Relaxed structures: Pt5S3Se5Te2

Biaxial strain was applied to Pt5S3Se5Te2 in the (0001) plane. Positive strain is tensile. The atoms and the rest of the lattice relaxed, so that the only stress is the imposed one.

Pt5S3Se5Te2 (P3m1), -1% biaxial strain in the (0001) plane, relaxed in r2SCAN+D3(BJ):
{"group": "P3m1", "cell": {"a": 3.694, "c": 26.783}, "sites": [["Pt", "1b", "1/3", "2/3", 0.0112], ["Pt", "1b", "1/3", "2/3", 0.1961], ["Pt", "1b", "1/3", "2/3", 0.3812], ["Pt", "1b", "1/3", "2/3", 0.5798], ["Pt", "1b", "1/3", "2/3", 0.8273], ["S", "1a", 0, 0, 0.1523], ["S", "1a", 0, 0, 0.3373], ["S", "1a", 0, 0, 0.9675], ["Se", "1a", 0, 0, 0.5291], ["Se", "1c", "2/3", "1/3", 0.0595], ["Se", "1c", "2/3", "1/3", 0.2444], ["Se", "1c", "2/3", "1/3", 0.4297], ["Se", "1c", "2/3", "1/3", 0.8777], ["Te", "1a", 0, 0, 0.7704], ["Te", "1c", "2/3", "1/3", 0.6365]]}

Pt5S3Se5Te2 (P3m1), -1% biaxial strain in the (0001) plane, relaxed in rVV10:
{"group": "P3m1", "cell": {"a": 3.778, "c": 26.629}, "sites": [["Pt", "1b", "1/3", "2/3", 0.011], ["Pt", "1b", "1/3", "2/3", 0.1969], ["Pt", "1b", "1/3", "2/3", 0.3826], ["Pt", "1b", "1/3", "2/3", 0.5797], ["Pt", "1b", "1/3", "2/3", 0.8252], ["S", "1a", 0, 0, 0.1521], ["S", "1a", 0, 0, 0.3376], ["S", "1a", 0, 0, 0.9662], ["Se", "1a", 0, 0, 0.5277], ["Se", "1c", "2/3", "1/3", 0.0605], ["Se", "1c", "2/3", "1/3", 0.2464], ["Se", "1c", "2/3", "1/3", 0.4323], ["Se", "1c", "2/3", "1/3", 0.8768], ["Te", "1a", 0, 0, 0.7669], ["Te", "1c", "2/3", "1/3", 0.638]]}

Pt5S3Se5Te2 (P3m1), -1% biaxial strain in the (0001) plane, relaxed in HSE06+D3(BJ) (doubtful: it relaxed to a cell whose proportions differ from the given one's by over 8%):
{"group": "P3m1", "cell": {"a": 3.68, "c": 24.548}, "sites": [["Pt", "1b", "1/3", "2/3", 0.0098], ["Pt", "1b", "1/3", "2/3", 0.197], ["Pt", "1b", "1/3", "2/3", 0.3841], ["Pt", "1b", "1/3", "2/3", 0.5813], ["Pt", "1b", "1/3", "2/3", 0.8229], ["S", "1a", 0, 0, 0.1504], ["S", "1a", 0, 0, 0.3373], ["S", "1a", 0, 0, 0.9632], ["Se", "1a", 0, 0, 0.5273], ["Se", "1c", "2/3", "1/3", 0.0613], ["Se", "1c", "2/3", "1/3", 0.2485], ["Se", "1c", "2/3", "1/3", 0.4358], ["Se", "1c", "2/3", "1/3", 0.8767], ["Te", "1a", 0, 0, 0.7624], ["Te", "1c", "2/3", "1/3", 0.642]]}

Pt5S3Se5Te2 (P3m1), -2% biaxial strain in the (0001) plane, relaxed in r2SCAN+D3(BJ):
{"group": "P3m1", "cell": {"a": 3.656, "c": 27.344}, "sites": [["Pt", "1b", "1/3", "2/3", 0.0105], ["Pt", "1b", "1/3", "2/3", 0.1957], ["Pt", "1b", "1/3", "2/3", 0.3812], ["Pt", "1b", "1/3", "2/3", 0.5809], ["Pt", "1b", "1/3", "2/3", 0.8273], ["S", "1a", 0, 0, 0.1522], ["S", "1a", 0, 0, 0.3376], ["S", "1a", 0, 0, 0.967], ["Se", "1a", 0, 0, 0.5305], ["Se", "1c", "2/3", "1/3", 0.0586], ["Se", "1c", "2/3", "1/3", 0.2437], ["Se", "1c", "2/3", "1/3", 0.4295], ["Se", "1c", "2/3", "1/3", 0.8773], ["Te", "1a", 0, 0, 0.7706], ["Te", "1c", "2/3", "1/3", 0.6374]]}

Pt5S3Se5Te2 (P3m1), -2% biaxial strain in the (0001) plane, relaxed in rVV10:
{"group": "P3m1", "cell": {"a": 3.74, "c": 27.074}, "sites": [["Pt", "1b", "1/3", "2/3", 0.011], ["Pt", "1b", "1/3", "2/3", 0.1967], ["Pt", "1b", "1/3", "2/3", 0.3821], ["Pt", "1b", "1/3", "2/3", 0.5796], ["Pt", "1b", "1/3", "2/3", 0.8261], ["S", "1a", 0, 0, 0.1519], ["S", "1a", 0, 0, 0.3373], ["S", "1a", 0, 0, 0.9662], ["Se", "1a", 0, 0, 0.5278], ["Se", "1c", "2/3", "1/3", 0.0605], ["Se", "1c", "2/3", "1/3", 0.2461], ["Se", "1c", "2/3", "1/3", 0.4319], ["Se", "1c", "2/3", "1/3", 0.8774], ["Te", "1a", 0, 0, 0.7675], ["Te", "1c", "2/3", "1/3", 0.6379]]}

Pt5S3Se5Te2 (P3m1), -2% biaxial strain in the (0001) plane, relaxed in HSE06+D3(BJ) (doubtful: it relaxed to a cell whose proportions differ from the given one's by over 8%):
{"group": "P3m1", "cell": {"a": 3.643, "c": 25.03}, "sites": [["Pt", "1b", "1/3", "2/3", 0.0106], ["Pt", "1b", "1/3", "2/3", 0.1969], ["Pt", "1b", "1/3", "2/3", 0.3829], ["Pt", "1b", "1/3", "2/3", 0.5794], ["Pt", "1b", "1/3", "2/3", 0.8253], ["S", "1a", 0, 0, 0.1505], ["S", "1a", 0, 0, 0.3363], ["S", "1a", 0, 0, 0.9642], ["Se", "1a", 0, 0, 0.5258], ["Se", "1c", "2/3", "1/3", 0.0619], ["Se", "1c", "2/3", "1/3", 0.2482], ["Se", "1c", "2/3", "1/3", 0.4344], ["Se", "1c", "2/3", "1/3", 0.8787], ["Te", "1a", 0, 0, 0.7645], ["Te", "1c", "2/3", "1/3", 0.6403]]}

Pt5S3Se5Te2 (P3m1), -3% biaxial strain in the (0001) plane, relaxed in r2SCAN+D3(BJ):
{"group": "P3m1", "cell": {"a": 3.619, "c": 27.935}, "sites": [["Pt", "1b", "1/3", "2/3", 0.0098], ["Pt", "1b", "1/3", "2/3", 0.1956], ["Pt", "1b", "1/3", "2/3", 0.3815], ["Pt", "1b", "1/3", "2/3", 0.5818], ["Pt", "1b", "1/3", "2/3", 0.8268], ["S", "1a", 0, 0, 0.1523], ["S", "1a", 0, 0, 0.3382], ["S", "1a", 0, 0, 0.9666], ["Se", "1a", 0, 0, 0.5317], ["Se", "1c", "2/3", "1/3", 0.0577], ["Se", "1c", "2/3", "1/3", 0.2434], ["Se", "1c", "2/3", "1/3", 0.4296], ["Se", "1c", "2/3", "1/3", 0.8765], ["Te", "1a", 0, 0, 0.7703], ["Te", "1c", "2/3", "1/3", 0.638]]}

Pt5S3Se5Te2 (P3m1), -3% biaxial strain in the (0001) plane, relaxed in rVV10:
{"group": "P3m1", "cell": {"a": 3.702, "c": 27.535}, "sites": [["Pt", "1b", "1/3", "2/3", 0.0108], ["Pt", "1b", "1/3", "2/3", 0.1964], ["Pt", "1b", "1/3", "2/3", 0.3819], ["Pt", "1b", "1/3", "2/3", 0.5797], ["Pt", "1b", "1/3", "2/3", 0.8267], ["S", "1a", 0, 0, 0.1518], ["S", "1a", 0, 0, 0.3372], ["S", "1a", 0, 0, 0.9661], ["Se", "1a", 0, 0, 0.528], ["Se", "1c", "2/3", "1/3", 0.0602], ["Se", "1c", "2/3", "1/3", 0.2458], ["Se", "1c", "2/3", "1/3", 0.4316], ["Se", "1c", "2/3", "1/3", 0.8778], ["Te", "1a", 0, 0, 0.768], ["Te", "1c", "2/3", "1/3", 0.638]]}

Pt5S3Se5Te2 (P3m1), -3% biaxial strain in the (0001) plane, relaxed in HSE06+D3(BJ) (doubtful: it relaxed to a cell whose proportions differ from the given one's by over 8%):
{"group": "P3m1", "cell": {"a": 3.606, "c": 25.48}, "sites": [["Pt", "1b", "1/3", "2/3", 0.0107], ["Pt", "1b", "1/3", "2/3", 0.1966], ["Pt", "1b", "1/3", "2/3", 0.3822], ["Pt", "1b", "1/3", "2/3", 0.5789], ["Pt", "1b", "1/3", "2/3", 0.8268], ["S", "1a", 0, 0, 0.1503], ["S", "1a", 0, 0, 0.3357], ["S", "1a", 0, 0, 0.9643], ["Se", "1a", 0, 0, 0.5254], ["Se", "1c", "2/3", "1/3", 0.062], ["Se", "1c", "2/3", "1/3", 0.2479], ["Se", "1c", "2/3", "1/3", 0.4337], ["Se", "1c", "2/3", "1/3", 0.8799], ["Te", "1a", 0, 0, 0.7658], ["Te", "1c", "2/3", "1/3", 0.6398]]}

Pt5S3Se5Te2 (P3m1), -3% biaxial strain in the (0001) plane, other dimensions held, relaxed in r2SCAN+D3(BJ):
{"group": "P3m1", "cell": {"a": 3.619, "c": 26.274}, "sites": [["Pt", "1b", "1/3", "2/3", 0.0105], ["Pt", "1b", "1/3", "2/3", 0.1963], ["Pt", "1b", "1/3", "2/3", 0.3819], ["Pt", "1b", "1/3", "2/3", 0.5797], ["Pt", "1b", "1/3", "2/3", 0.8271], ["S", "1a", 0, 0, 0.1507], ["S", "1a", 0, 0, 0.3361], ["S", "1a", 0, 0, 0.9649], ["Se", "1a", 0, 0, 0.527], ["Se", "1c", "2/3", "1/3", 0.061], ["Se", "1c", "2/3", "1/3", 0.2468], ["Se", "1c", "2/3", "1/3", 0.4326], ["Se", "1c", "2/3", "1/3", 0.8792], ["Te", "1a", 0, 0, 0.7671], ["Te", "1c", "2/3", "1/3", 0.6394]]}

Pt5S3Se5Te2 (P3m1), -3% biaxial strain in the (0001) plane, other dimensions held, relaxed in rVV10:
{"group": "P3m1", "cell": {"a": 3.702, "c": 26.182}, "sites": [["Pt", "1b", "1/3", "2/3", 0.0105], ["Pt", "1b", "1/3", "2/3", 0.197], ["Pt", "1b", "1/3", "2/3", 0.3831], ["Pt", "1b", "1/3", "2/3", 0.5802], ["Pt", "1b", "1/3", "2/3", 0.8244], ["S", "1a", 0, 0, 0.1505], ["S", "1a", 0, 0, 0.3365], ["S", "1a", 0, 0, 0.964], ["Se", "1a", 0, 0, 0.5264], ["Se", "1c", "2/3", "1/3", 0.0619], ["Se", "1c", "2/3", "1/3", 0.2484], ["Se", "1c", "2/3", "1/3", 0.4349], ["Se", "1c", "2/3", "1/3", 0.8777], ["Te", "1a", 0, 0, 0.7633], ["Te", "1c", "2/3", "1/3", 0.6412]]}

Pt5S3Se5Te2 (P3m1), -3% biaxial strain in the (0001) plane, other dimensions held, relaxed in HSE06+D3(BJ) (doubtful: it relaxed to a cell whose proportions differ from the given one's by over 8%):
{"group": "P3m1", "cell": {"a": 3.606, "c": 23.978}, "sites": [["Pt", "1b", "1/3", "2/3", 0.0094], ["Pt", "1b", "1/3", "2/3", 0.1969], ["Pt", "1b", "1/3", "2/3", 0.3844], ["Pt", "1b", "1/3", "2/3", 0.5823], ["Pt", "1b", "1/3", "2/3", 0.8219], ["S", "1a", 0, 0, 0.1484], ["S", "1a", 0, 0, 0.3357], ["S", "1a", 0, 0, 0.9608], ["Se", "1a", 0, 0, 0.5261], ["Se", "1c", "2/3", "1/3", 0.0631], ["Se", "1c", "2/3", "1/3", 0.2506], ["Se", "1c", "2/3", "1/3", 0.4383], ["Se", "1c", "2/3", "1/3", 0.8778], ["Te", "1a", 0, 0, 0.7585], ["Te", "1c", "2/3", "1/3", 0.6458]]}
